Computed properties of MgIn2S3 (P-3m1)

This crystal was derived from MgY2S3 (P-3m1) by replacing Y by In.

We optimised the atoms and lattice with plane-wave PBEsol in our DFT code, keeping the symmetry. For comparison we relaxed it with the hybrid HSE06 (our DFT code) and the machine-learned potential PET-OMat-S.

Computing times, on virtual CPUs of a shared AMD EPYC server
Method | k-points | One run
PBEsol (our DFT code) | 12×12×4 | 22 s on 1 CPU
TM (VASP) | 12×12×4 | not given
r2SCAN (our DFT code) | 12×12×4 | 21 s on 1 CPU
HSE06 (our DFT code) | 10×10×3 | 72 s on 4 CPUs
PET-OMat-S | n/a | under 1 s on 1 CPU
One run is the wall time to compute the 6-atom cell from scratch, at fixed geometry with those k-points, plus any analysis of its bands, orbitals and charges, which differs between methods.

A machine-learned potential finds that this structure, once disturbed, distorts and gains at least 24 meV per atom. PBEsol: This metal's phonons change too much with the k-mesh or smearing to give. The formation energy's elemental references include the S8 molecule. HSE06 tends to make a metal's bands too wide and its moments too large, so a GGA is often nearer to measurement. The density of states is a broadened average over interpolated bands, and can be 20% or more from the value at the Fermi level itself.

data_MgIn2S3
_symmetry_space_group_name_H-M 'P-3m1'
_symmetry_Int_Tables_number 164
_cell_length_a 3.846
_cell_length_b 3.846
_cell_length_c 9.591
_cell_angle_alpha 90
_cell_angle_beta 90
_cell_angle_gamma 120
loop_
_atom_site_label
_atom_site_fract_x
_atom_site_fract_y
_atom_site_fract_z
Mg1 0 0 0
S1 0 0 0.5
S2 0.6667 0.3333 0.1489
In1 0.3333 0.6667 0.329

Property | Method and value
Formation energy (eV/atom) | PBEsol gives −0.752, HSE06 gives −0.744, PET-OMat-S gives −0.695
Volume per atom (Å³) | PBEsol gives 20.47, HSE06 gives 20.89, PET-OMat-S gives 21.30
Bulk modulus (GPa) | PBEsol gives 68, PET-OMat-S gives 59
Density of states at E_F (states/eV per atom) | PBEsol gives 0.37, HSE06 gives 0.28
Shear modulus (GPa) | PBEsol gives 28, PET-OMat-S gives 27
Debye temperature from elasticity (K) | PBEsol gives 297, PET-OMat-S gives 293

It has no band gap in PBEsol, and the states at the Fermi level are mainly In s and S p. It has none in HSE06 either.

At 0 K, PBEsol finds it unstable, with imaginary vibration at the zone centre (down to 158i cm⁻¹).